RuCo4NiIn2 (R-3m)

RuCo4NiIn2 was derived from RuCo4NiAl2 (R-3m; itself made from Co2NiAl by substitution) by replacing Al by In.

We optimised the atoms and lattice with plane-wave r2SCAN in VASP, keeping the symmetry. For comparison we relaxed it with PBEsol (VASP) and the machine-learned potential PET-OMat-S.

Computing times, on virtual CPUs of a shared AMD EPYC server
Method | k-points | One run
r2SCAN (VASP) | 11×11×11 | not given
PBEsol (VASP) | 11×11×11 | not given
PET-OMat-S | n/a | under 1 s on 1 CPU
PBEsol+DMFT (w2dynamics) | 10×10×10 | 19 min on 16 CPUs
One run is the wall time to compute the 8-atom cell from scratch, at fixed geometry with those k-points, plus any analysis of its bands, orbitals and charges, which differs between methods. DMFT's k-points and times are for primitive cells, which can have fewer atoms, and one run covers its bands and all the iterations of its loop.

r2SCAN tends to overstate a metal's moments. The density of states is a broadened average over interpolated bands, and can be 20% or more from the value at the Fermi level itself. The spins were started parallel, and another order may lie lower.

{"space_group": "R-3m (No. 166, hexagonal axes)", "abc_angstrom": [4.238, 4.238, 20.739], "angles": [90, 90, 120], "sites": [["In", "6c", 0, 0, 0.2489], ["Co", "6c", 0, 0, 0.3758], ["Co", "6c", 0, 0, 0.1254], ["Ni", "3b", 0, 0, 0.5], ["Ru", "3a", 0, 0, 0]]}

Property | r2SCAN | PBEsol | PET-OMat-S
Formation energy (eV/atom) | 0.142 | 0.202 | 0.214
Spin moment per atom (μB) | 1.01 | 0.89 | n/a
Volume per atom (Å³) | 13.44 | 13.02 | 13.57
Bulk modulus (GPa) | n/a | n/a | 164
Density of states at E_F (states/eV per atom) | 0.51 | 0.86 | n/a

It has no band gap in r2SCAN, and the states at the Fermi level are mainly Co d. Dynamical mean-field theory (PBEsol+DMFT in w2dynamics; U = 7.3 eV and J = 0.88 eV on Co d; U = 8.5 eV and J = 0.93 eV on Ni d; U = 4.7 eV and J = 0.62 eV on Ru d) describes the paramagnet at 600 K. Such results depend on U and J. The paramagnet is a metal whose quasiparticles are damped, so its mass enhancement is rough. It has a mass enhancement of 2.9 and unscreened d moments of up to 1.0 μB.

At 0 K, PET-OMat-S finds no imaginary vibration in a supercell of 32 atoms. In r2SCAN it is unstable against its elements.